Relaxed structures: RhAsS

In RhAsS, one Rh atom in 8 was replaced by Ni, Ru or Ir. All runs used one cell of 24 atoms, in which the atoms and the lattice relaxed.

Ni substituting for Rh in RhAsS (Pca21), 1 in 8, spin-polarized, relaxed in r2SCAN:
24
Lattice="-5.7959 -0.0003 -5.7875 5.8029 0.0073 -5.7944 -0.0003 -5.8064 -5.7875" pbc="T T T"
S 0.661 -5.006 -15.159
As -0.655 -3.677 -13.823
S -3.583 -5.011 -12.228
S 2.252 -5.005 -12.232
Rh 0.005 -4.366 -11.584
As -2.242 -3.681 -10.921
As 3.587 -3.674 -10.921
As 0.667 -2.11 -10.922
S 0.657 -5.007 -9.331
S -2.239 -0.793 -9.335
Rh -2.9 -4.372 -8.684
Rh 2.903 -4.368 -8.689
Rh 0.002 -1.431 -8.685
As -0.663 -3.68 -8.002
As -3.562 -2.124 -8.021
As 2.242 -2.119 -8.027
S -0.649 -0.797 -6.44
S 5.148 -0.754 -6.442
Ni 0.018 -4.395 -5.783
Rh -2.893 -1.433 -5.788
Rh 2.902 -1.427 -5.79
As 0.666 -2.141 -5.125
S -2.242 -0.791 -3.547
Rh -0.001 -1.43 -2.897

Ni substituting for Rh in RhAsS (Pca21), 1 in 8, spin-polarized, relaxed in PBEsol:
24
Lattice="-5.7427 0.0017 -5.736 5.7508 0.0079 -5.7441 0.0009 -5.7485 -5.7352" pbc="T T T"
S 0.664 -4.962 -15.047
As -0.658 -3.633 -13.691
S -3.565 -4.969 -12.132
S 2.227 -4.965 -12.135
Rh 0.022 -4.34 -11.475
As -2.21 -3.638 -10.816
As 3.579 -3.631 -10.819
As 0.674 -2.089 -10.818
S 0.659 -4.966 -9.257
S -2.213 -0.775 -9.263
Rh -2.887 -4.347 -8.601
Rh 2.865 -4.342 -8.61
Rh -0.013 -1.394 -8.604
As -0.666 -3.637 -7.91
As -3.54 -2.107 -7.941
As 2.212 -2.102 -7.95
S -0.65 -0.777 -6.395
S 5.094 -0.723 -6.398
Ni 0.033 -4.366 -5.729
Rh -2.849 -1.398 -5.734
Rh 2.891 -1.397 -5.737
As 0.668 -2.136 -5.074
S -2.215 -0.774 -3.526
Rh -0.015 -1.399 -2.869

Ru substituting for Rh in RhAsS (Pca21), 1 in 8, relaxed in r2SCAN:
24
Lattice="-5.8041 0.0008 -5.7975 5.8139 0.0096 -5.8073 0.0005 -5.8135 -5.7972" pbc="T T T"
S 0.656 -5.011 -15.174
As -0.656 -3.675 -13.841
S 2.248 -5.005 -12.26
S -3.572 -5.007 -12.249
Rh 0.007 -4.376 -11.607
As -2.231 -3.681 -10.938
As 3.597 -3.686 -10.945
As 0.672 -2.124 -10.943
S 0.655 -5.013 -9.365
S -2.243 -0.784 -9.355
Rh -2.904 -4.376 -8.702
Rh 2.898 -4.369 -8.703
Rh -0.002 -1.427 -8.705
As -0.652 -3.691 -8.015
As -3.564 -2.122 -8.037
As 2.24 -2.116 -8.037
S -0.652 -0.79 -6.453
S 5.167 -0.769 -6.452
Ru 0.019 -4.403 -5.792
Rh -2.899 -1.432 -5.797
Rh 2.913 -1.417 -5.803
As 0.671 -2.143 -5.143
S -2.247 -0.792 -3.552
Rh 0.002 -1.427 -2.902

Ru substituting for Rh in RhAsS (Pca21), 1 in 8, relaxed in PBEsol:
24
Lattice="-5.7547 0.0001 -5.7502 5.7629 0.0083 -5.7583 -0.0001 -5.7623 -5.75" pbc="T T T"
S 0.655 -4.977 -15.059
As -0.664 -3.64 -13.72
S -3.546 -4.974 -12.159
S 2.223 -4.971 -12.169
Rh 0.022 -4.358 -11.508
As -2.202 -3.645 -10.841
As 3.577 -3.648 -10.846
As 0.676 -2.112 -10.846
S 0.654 -4.978 -9.297
S -2.22 -0.769 -9.29
Rh -2.897 -4.357 -8.626
Rh 2.857 -4.352 -8.628
Rh -0.02 -1.396 -8.629
As -3.546 -2.11 -7.963
As 2.208 -2.105 -7.963
As -0.66 -3.651 -7.942
S -0.652 -0.775 -6.411
S 5.115 -0.755 -6.41
Rh 2.904 -1.388 -5.752
Ru 0.034 -4.38 -5.742
Rh -2.857 -1.401 -5.746
As 0.676 -2.131 -5.092
S -2.223 -0.777 -3.534
Rh -0.016 -1.396 -2.875

Ir substituting for Rh in RhAsS (Pca21), 1 in 8, relaxed in r2SCAN:
24
Lattice="-5.8075 -0.0014 -5.799 5.8112 0.0029 -5.8026 -0.0003 -5.8175 -5.8001" pbc="T T T"
S 0.656 -5.022 -15.163
As -0.667 -3.683 -13.839
S 2.245 -5.021 -12.259
S -3.568 -5.022 -12.249
Rh 0.001 -4.382 -11.607
As -2.234 -3.684 -10.936
As 3.571 -3.693 -10.936
As 0.671 -2.135 -10.936
S 0.659 -5.024 -9.362
S -2.245 -0.793 -9.353
Rh -2.904 -4.381 -8.704
Rh 2.9 -4.379 -8.702
Rh 0.001 -1.436 -8.705
As -0.66 -3.689 -8.041
As -3.568 -2.131 -8.036
As 2.24 -2.126 -8.037
S -0.657 -0.795 -6.456
S 5.16 -0.785 -6.451
Ir 0.005 -4.383 -5.801
Rh -2.903 -1.44 -5.799
Rh 2.908 -1.431 -5.802
As 0.672 -2.128 -5.138
S -2.245 -0.795 -3.553
Rh 0.001 -1.434 -2.902

Ir substituting for Rh in RhAsS (Pca21), 1 in 8, relaxed in PBEsol:
24
Lattice="-5.7598 -0.001 -5.7534 5.7632 0.0026 -5.7568 -0.0001 -5.7668 -5.7543" pbc="T T T"
S 0.658 -4.988 -15.049
As -0.673 -3.646 -13.722
S -3.538 -4.989 -12.164
S 2.221 -4.987 -12.173
Rh 0.017 -4.362 -11.512
As 3.549 -3.653 -10.841
As -2.204 -3.647 -10.842
As 0.677 -2.122 -10.843
S 0.659 -4.989 -9.298
S -2.221 -0.776 -9.29
Rh -2.896 -4.362 -8.632
Rh 2.861 -4.36 -8.63
Rh -0.014 -1.404 -8.633
As -0.668 -3.65 -7.974
As -3.55 -2.118 -7.965
As 2.21 -2.114 -7.966
S -0.657 -0.779 -6.416
S 5.11 -0.775 -6.412
Ir 0.019 -4.361 -5.752
Rh -2.863 -1.408 -5.75
Rh 2.9 -1.4 -5.754
As 0.679 -2.11 -5.089
S -2.221 -0.779 -3.536
Rh -0.014 -1.403 -2.875
